Tetragonal Ta2Pd2AlIn from first principles

Ta2Pd2AlIn was derived from TaPtAl (F-43m) by replacing 50% of the Al by In in an ordered pattern, then replacing Pt by Pd.

Method
Our DFT code relaxed the cell in HSE06, with our DFT code's soft PAW datasets, plane waves to 420 eV, Gaussian smearing of 0.02 eV. That geometry also served for RPA@r2SCAN (VASP). A copy was also relaxed with r2SCAN (our DFT code) and the machine-learned potential SevenNet-l3i5.

Computing times, on virtual CPUs of a shared AMD EPYC server
Method | k-points | One run
HSE06 (our DFT code) | 6×6×5 | 97 s on 2 CPUs
r2SCAN (our DFT code) | 6×6×5 | 34 s on 1 CPU
r2SCAN+rVV10 (our DFT code) | 6×6×5 | 22 s on 1 CPU
MS1 (VASP) | 6×6×5 | not given
HISS (our DFT code) | 4×4×3 | 64 s on 1 CPU
RPA@r2SCAN (VASP) | n/a | not given
SevenNet-l3i5 | n/a | under 1 s on 1 CPU
PBEsol+DMFT (w2dynamics) | 10×10×8 | not given
One run is the wall time to compute the 6-atom cell from scratch, at fixed geometry with those k-points, plus any analysis of its bands, orbitals and charges, which differs between methods. Semilocal runs correct the energies, forces and stresses of HISS (our DFT code) for a coarse k-mesh, and a single run's time leaves them out. The RPA's time for a cell covers about twenty starts of its program, on the primitive cell and several k-meshes, which count as one run. DMFT's k-points and times are for primitive cells, which can have fewer atoms, and one run covers its bands and all the iterations of its loop.

The RPA's numerical error is about 5 meV per atom in a crystal with a clear gap and 15 in one without, or at times three times that, so it doesn't resolve smaller differences.

Structure
data_Ta2Pd2AlIn
_symmetry_space_group_name_H-M 'P-4m2'
_symmetry_Int_Tables_number 115
_cell_length_a 4.305
_cell_length_b 4.305
_cell_length_c 6.097
_cell_angle_alpha 90
_cell_angle_beta 90
_cell_angle_gamma 90
loop_
_atom_site_label
_atom_site_fract_x
_atom_site_fract_y
_atom_site_fract_z
In1 0 0 0.5
Al1 0.5 0.5 0
Ta1 0 0 0
Ta2 0.5 0.5 0.5
Pd1 0 0.5 0.2381

Properties
Property | HSE06 | r2SCAN | RPA@r2SCAN | SevenNet-l3i5
Band gap (eV) | 0.59 | 0.50 | n/a | n/a
Formation energy (eV/atom) | −0.273 | −0.209 | −0.194 | −0.169
Volume per atom (Å³) | 18.83 | 18.95 | n/a | 19.23
Bulk modulus (GPa) | 163 | 160 | n/a | 146
Shear modulus (GPa) | 73 | 70 | n/a | 30
Debye temperature from elasticity (K) | 329 | 323 | n/a | 216
Highest TO phonon at Γ (cm⁻¹) | n/a | n/a | n/a | 275

Dynamical mean-field theory (PBEsol+DMFT in w2dynamics; U = 5.1 eV and J = 0.7 eV on Pd d) describes the paramagnet at 600 K. Such results depend on U and J. The paramagnet is a semimetal, or has a gap too narrow to survive at this temperature. It has no large unscreened d moment.

Stability
At 0 K, PBEsol in the program VASP finds no imaginary vibration at the zone centre.